Relaxed structures: HfGeO4

Films of HfGeO4 with (010) faces were cut to different thicknesses. Each has the bulk's composition, and bare surfaces. Indices refer to the conventional cell of the ordered crystal (Cmmm). The in-plane lattice was held at the bulk's, and all atoms relaxed.

The (010) surface of HfGeO4 (Cmmm), 6.6 Å film, relaxed in r2SCAN (VASP):
12
Lattice="6.4867 0 0 0 3.0442 0 0 0 18.7647" pbc="T T F"
O 3.243 1.522 6.348
Ge 3.243 0 7.351
O 1.311 0 7.598
O 5.176 0 7.598
Hf 0 1.522 8.002
O 3.243 1.522 8.841
O 0 1.522 9.924
Hf 3.243 1.522 10.763
O 1.933 0 11.166
O 4.554 0 11.166
Ge 0 0 11.413
O 0 1.522 12.416

The (010) surface of HfGeO4 (Cmmm), 6.6 Å film, relaxed in PBEsol (VASP):
12
Lattice="6.4996 0 0 0 3.0431 0 0 0 18.7647" pbc="T T F"
O 3.25 1.522 6.337
Ge 3.25 0 7.352
O 1.307 0 7.597
O 5.193 0 7.597
Hf 0 1.522 8.005
O 3.25 1.522 8.836
O 0 1.522 9.929
Hf 3.25 1.522 10.76
O 1.943 0 11.168
O 4.556 0 11.168
Ge 0 0 11.413
O 0 1.522 12.428

The (010) surface of HfGeO4 (Cmmm), 9.9 Å film, relaxed in r2SCAN (VASP):
18
Lattice="6.4867 0 0 0 3.0442 0 0 0 22.0783" pbc="T T F"
O 3.243 1.522 6.482
Ge 3.243 0 7.524
O 1.291 0 7.583
O 5.195 0 7.583
Hf 0 1.522 7.86
O 3.243 1.522 8.961
O 0 1.522 9.828
Ge 0 0 11.039
O 1.843 0 11.039
O 4.643 0 11.039
Hf 3.243 1.522 11.039
O 0 1.522 12.251
O 3.243 1.522 13.118
Hf 0 1.522 14.219
O 1.291 0 14.495
O 5.195 0 14.495
Ge 3.243 0 14.555
O 3.243 1.522 15.597

The (010) surface of HfGeO4 (Cmmm), 9.9 Å film, relaxed in PBEsol (VASP):
18
Lattice="6.4996 0 0 0 3.0431 0 0 0 22.0783" pbc="T T F"
O 3.25 1.522 6.471
Ge 3.25 0 7.523
O 1.288 0 7.575
O 5.211 0 7.575
Hf 0 1.522 7.859
O 3.25 1.522 8.962
O 0 1.522 9.826
Ge 0 0 11.039
O 1.851 0 11.039
O 4.648 0 11.039
Hf 3.25 1.522 11.039
O 0 1.522 12.253
O 3.25 1.522 13.116
Hf 0 1.522 14.219
O 1.288 0 14.503
O 5.211 0 14.503
Ge 3.25 0 14.555
O 3.25 1.522 15.607

The (010) surface of HfGeO4 (Cmmm), 13.3 Å film, relaxed in r2SCAN (VASP):
24
Lattice="6.4867 0 0 0 3.0442 0 0 0 25.3919" pbc="T T F"
O 3.243 1.522 6.388
Ge 3.243 0 7.413
O 1.297 0 7.578
O 5.19 0 7.578
Hf 0 1.522 7.93
O 3.243 1.522 8.866
O 0 1.522 9.881
Hf 3.243 1.522 10.86
O 1.873 0 11.035
O 4.613 0 11.035
Ge 0 0 11.195
O 0 1.522 12.332
O 3.243 1.522 13.06
Ge 3.243 0 14.197
O 1.37 0 14.356
O 5.117 0 14.356
Hf 0 1.522 14.532
O 3.243 1.522 15.511
O 0 1.522 16.526
Hf 3.243 1.522 17.462
O 1.947 0 17.814
O 4.54 0 17.814
Ge 0 0 17.979
O 0 1.522 19.004

The (010) surface of HfGeO4 (Cmmm), 13.3 Å film, relaxed in PBEsol (VASP):
24
Lattice="6.4996 0 0 0 3.0431 0 0 0 25.3919" pbc="T T F"
O 3.25 1.522 6.365
Ge 3.25 0 7.4
O 1.293 0 7.568
O 5.207 0 7.568
Hf 0 1.522 7.931
O 3.25 1.522 8.856
O 0 1.522 9.883
Hf 3.25 1.522 10.85
O 1.883 0 11.033
O 4.617 0 11.033
Ge 0 0 11.201
O 0 1.522 12.341
O 3.25 1.522 13.051
Ge 3.25 0 14.19
O 1.367 0 14.359
O 5.133 0 14.359
Hf 0 1.522 14.542
O 3.25 1.522 15.509
O 0 1.522 16.536
Hf 3.25 1.522 17.461
O 1.957 0 17.824
O 4.543 0 17.824
Ge 0 0 17.992
O 0 1.522 19.027
